Relaxed structures: TiNbCo4Ag2

In TiNbCo4Ag2, one Nb atom in 4 was replaced by Ta or W. All runs used one cell of 32 atoms, in which the atoms and the lattice relaxed.

TiNbCo4Ag2 (P-4m2), spin-polarized, relaxed in r2SCAN (doubtful):
{"group": "P-4m2", "cell": {"a": 3.708, "c": 7.837}, "sites": [["Ag", "2g", 0, 0.5, 0.7559], ["Co", "1b", 0.5, 0.5, 0], ["Co", "1c", 0.5, 0.5, 0.5], ["Co", "2g", 0, 0.5, 0.2463], ["Nb", "1d", 0, 0, 0.5], ["Ti", "1a", 0, 0, 0]]}

Ta substituting for Nb in TiNbCo4Ag2 (P-4m2), 1 in 4, spin-polarized, relaxed in r2SCAN (doubtful):
{"group": "I-4m2", "cell": {"a": 7.409, "c": 15.668}, "sites": [["Ag", "8i", 0, 0.2499, 0.1279], ["Ag", "8i", 0, 0.2502, 0.6279], ["Co", "8g", 0.2496, 0.2496, 0], ["Co", "8h", 0.2499, 0.2501, 0.75], ["Co", "8i", 0, 0.2498, 0.874], ["Co", "8i", 0, 0.25, 0.3733], ["Nb", "2b", 0, 0, 0.5], ["Nb", "4f", 0, 0.5, 0], ["Ta", "2a", 0, 0, 0], ["Ti", "2c", 0, 0.5, 0.25], ["Ti", "2d", 0, 0.5, 0.75], ["Ti", "4e", 0, 0, 0.2502]]}

Ta substituting for Nb in TiNbCo4Ag2 (P-4m2), 1 in 4, spin-polarized, relaxed in PBEsol:
{"group": "I-4m2", "cell": {"a": 7.29, "c": 15.576}, "sites": [["Ag", "8i", 0, 0.25, 0.1281], ["Ag", "8i", 0, 0.2501, 0.6281], ["Co", "8g", 0.2499, 0.2499, 0.5], ["Co", "8h", 0.25, 0.25, 0.25], ["Co", "8i", 0, 0.2499, 0.8766], ["Co", "8i", 0, 0.2501, 0.3763], ["Nb", "2b", 0, 0, 0.5], ["Nb", "4f", 0, 0.5, 0], ["Ta", "2a", 0, 0, 0], ["Ti", "2c", 0, 0.5, 0.25], ["Ti", "2d", 0, 0.5, 0.75], ["Ti", "4e", 0, 0, 0.2502]]}

W substituting for Nb in TiNbCo4Ag2 (P-4m2), 1 in 4, spin-polarized, relaxed in r2SCAN (doubtful):
{"group": "I-4m2", "cell": {"a": 7.418, "c": 15.662}, "sites": [["Ag", "8i", 0, 0.2494, 0.1283], ["Ag", "8i", 0, 0.2512, 0.6273], ["Co", "8g", 0.2457, 0.2457, 0], ["Co", "8h", 0.2492, 0.2508, 0.75], ["Co", "8i", 0, 0.2465, 0.8756], ["Co", "8i", 0, 0.2495, 0.3726], ["Nb", "2b", 0, 0, 0.5], ["Nb", "4f", 0, 0.5, 0.0009], ["Ti", "2c", 0, 0.5, 0.25], ["Ti", "2d", 0, 0.5, 0.75], ["Ti", "4e", 0, 0, 0.2511], ["W", "2a", 0, 0, 0]]}

W substituting for Nb in TiNbCo4Ag2 (P-4m2), 1 in 4, spin-polarized, relaxed in PBEsol:
{"group": "I-4m2", "cell": {"a": 7.276, "c": 15.579}, "sites": [["Ag", "8i", 0, 0.25, 0.1286], ["Ag", "8i", 0, 0.252, 0.6276], ["Co", "8g", 0.2465, 0.2465, 0], ["Co", "8h", 0.2488, 0.2511, 0.75], ["Co", "8i", 0, 0.2458, 0.8799], ["Co", "8i", 0, 0.2489, 0.3769], ["Nb", "2b", 0, 0, 0.5], ["Nb", "4f", 0, 0.5, 0.0007], ["Ti", "2c", 0, 0.5, 0.25], ["Ti", "2d", 0, 0.5, 0.75], ["Ti", "4e", 0, 0, 0.2511], ["W", "2a", 0, 0, 0]]}
